Relaxed structures: MgV2Rh3

Films of MgV2Rh3 were cut with (110) or (101) faces. Each has the bulk's composition, and bare surfaces. Indices refer to the conventional cell of the ordered crystal (P4/mmm). On the tetragonal axes of the simpler crystal in which Mg and V aren't told apart, (110) is of the type {110} and (101) is of the type {301}. The in-plane lattice was held at the bulk's, and all atoms relaxed.

MgV2Rh3 (P4/mmm), relaxed in r2SCAN:
{"group": "P4/mmm", "cell": {"a": 2.842, "c": 10.382}, "sites": [["Mg", "1a", 0, 0, 0], ["Rh", "1d", 0.5, 0.5, 0.5], ["Rh", "2h", 0.5, 0.5, 0.1819], ["V", "2g", 0, 0, 0.3313]]}

MgV2Rh3 (P4/mmm), relaxed in PBEsol:
{"group": "P4/mmm", "cell": {"a": 2.813, "c": 10.455}, "sites": [["Mg", "1a", 0, 0, 0], ["Rh", "1d", 0.5, 0.5, 0.5], ["Rh", "2h", 0.5, 0.5, 0.1827], ["V", "2g", 0, 0, 0.3324]]}

MgV2Rh3 (P4/mmm), relaxed in r2SCAN+rVV10:
{"group": "P4/mmm", "cell": {"a": 2.833, "c": 10.351}, "sites": [["Mg", "1a", 0, 0, 0], ["Rh", "1d", 0.5, 0.5, 0.5], ["Rh", "2h", 0.5, 0.5, 0.1812], ["V", "2g", 0, 0, 0.3313]]}

The (110) surface of MgV2Rh3 (P4/mmm), 8.0 Å film, relaxed in r2SCAN:
24
Lattice="10.3815 0 0 0 4.0195 0 0 0 18.9665" pbc="T T F"
Mg 0 2.01 6.078
Rh 2.155 0 6.424
Rh 8.227 0 6.424
Rh 5.191 0 6.723
V 3.461 2.01 6.789
V 6.92 2.01 6.789
Mg 0 0 8.274
Rh 1.664 2.01 8.423
Rh 8.717 2.01 8.423
V 3.317 0 8.618
V 7.064 0 8.618
Rh 5.191 2.01 8.573
V 3.317 2.01 10.349
V 7.064 2.01 10.349
Rh 5.191 0 10.394
Rh 1.664 0 10.543
Rh 8.717 0 10.543
Mg 0 2.01 10.693
V 3.461 0 12.177
V 6.92 0 12.177
Rh 5.191 2.01 12.244
Rh 2.155 2.01 12.543
Rh 8.227 2.01 12.543
Mg 0 0 12.888

The (110) surface of MgV2Rh3 (P4/mmm), 8.0 Å film, relaxed in PBEsol:
24
Lattice="10.4549 0 0 0 3.9777 0 0 0 18.9665" pbc="T T F"
Mg 0 1.989 6.094
Rh 2.169 0 6.447
Rh 8.286 0 6.447
Rh 5.227 0 6.731
V 3.493 1.989 6.807
V 6.962 1.989 6.807
Mg 0 0 8.288
Rh 1.7 1.989 8.438
Rh 8.755 1.989 8.438
V 3.361 0 8.62
V 7.094 0 8.62
Rh 5.227 1.989 8.578
V 3.361 1.989 10.347
V 7.094 1.989 10.347
Rh 5.227 0 10.389
Rh 1.7 0 10.528
Rh 8.755 0 10.528
Mg 0 1.989 10.678
V 3.493 0 12.159
V 6.962 0 12.159
Rh 5.227 1.989 12.236
Rh 2.169 1.989 12.52
Rh 8.286 1.989 12.52
Mg 0 0 12.873

The (110) surface of MgV2Rh3 (P4/mmm), 8.0 Å film, relaxed in r2SCAN+rVV10:
24
Lattice="10.3511 0 0 0 4.0063 0 0 0 18.9665" pbc="T T F"
Mg 0 2.003 6.072
Rh 2.142 0 6.428
Rh 8.209 0 6.428
Rh 5.176 0 6.726
V 3.453 2.003 6.788
V 6.898 2.003 6.788
Mg 0 0 8.274
Rh 1.658 2.003 8.427
Rh 8.693 2.003 8.427
V 3.307 0 8.62
V 7.044 0 8.62
Rh 5.176 2.003 8.576
V 3.307 2.003 10.347
V 7.044 2.003 10.347
Rh 5.176 0 10.39
Rh 1.658 0 10.54
Rh 8.693 0 10.54
Mg 0 2.003 10.692
V 3.453 0 12.178
V 6.898 0 12.178
Rh 5.176 2.003 12.241
Rh 2.142 2.003 12.538
Rh 8.209 2.003 12.538
Mg 0 0 12.895

The (101) surface of MgV2Rh3 (P4/mmm), 10.9 Å film, relaxed in r2SCAN:
24
Lattice="10.7634 0 0 0 2.8422 0 0 0 22.9539" pbc="T T F"
Rh 1.856 1.421 6.59
V 6.632 0 6.89
Mg 10.276 0 7.205
Rh 4.665 1.421 7.408
Rh 8.085 1.421 8.189
V 2.633 0 8.276
V 5.964 0 9.134
Rh 0.872 1.421 9.314
Mg 9.426 0 10.07
Rh 3.747 1.421 10.118
Rh 7.251 1.421 10.93
V 1.801 0 11.309
V 5.33 0 11.645
Rh 10.644 1.421 12.024
Rh 3.384 1.421 12.835
Mg 8.468 0 12.883
Rh 6.259 1.421 13.64
V 1.167 0 13.82
V 4.499 0 14.678
Rh 9.81 1.421 14.764
Rh 2.466 1.421 15.546
Mg 7.619 0 15.748
V 0.5 0 16.064
Rh 5.275 1.421 16.364

The (101) surface of MgV2Rh3 (P4/mmm), 10.9 Å film, relaxed in PBEsol:
24
Lattice="10.8266 0 0 0 2.8126 0 0 0 22.9539" pbc="T T F"
Rh 1.838 1.406 6.643
V 6.608 0 6.899
Mg 10.3 0 7.237
Rh 4.647 1.406 7.418
Rh 8.064 1.406 8.213
V 2.637 0 8.328
V 5.953 0 9.16
Rh 0.866 1.406 9.343
Mg 9.47 0 10.075
Rh 3.777 1.406 10.138
Rh 7.285 1.406 10.923
V 1.806 0 11.315
V 5.367 0 11.639
Rh 10.715 1.406 12.031
Rh 3.396 1.406 12.816
Mg 8.53 0 12.879
Rh 6.307 1.406 13.61
V 1.22 0 13.794
V 4.536 0 14.625
Rh 9.935 1.406 14.741
Rh 2.527 1.406 15.536
Mg 7.699 0 15.717
V 0.565 0 16.054
Rh 5.335 1.406 16.311

The (101) surface of MgV2Rh3 (P4/mmm), 10.9 Å film, relaxed in r2SCAN+rVV10:
24
Lattice="10.7316 0 0 0 2.8329 0 0 0 22.9539" pbc="T T F"
Rh 1.854 1.416 6.598
V 6.611 0 6.897
Mg 10.242 0 7.202
Rh 4.646 1.416 7.418
Rh 8.063 1.416 8.202
V 2.625 0 8.289
V 5.947 0 9.143
Rh 0.861 1.416 9.314
Mg 9.398 0 10.072
Rh 3.738 1.416 10.124
Rh 7.237 1.416 10.934
V 1.792 0 11.306
V 5.318 0 11.648
Rh 10.605 1.416 12.02
Rh 3.372 1.416 12.83
Mg 8.443 0 12.882
Rh 6.249 1.416 13.64
V 1.163 0 13.811
V 4.485 0 14.665
Rh 9.778 1.416 14.751
Rh 2.464 1.416 15.536
Mg 7.6 0 15.752
V 0.499 0 16.056
Rh 5.257 1.416 16.356
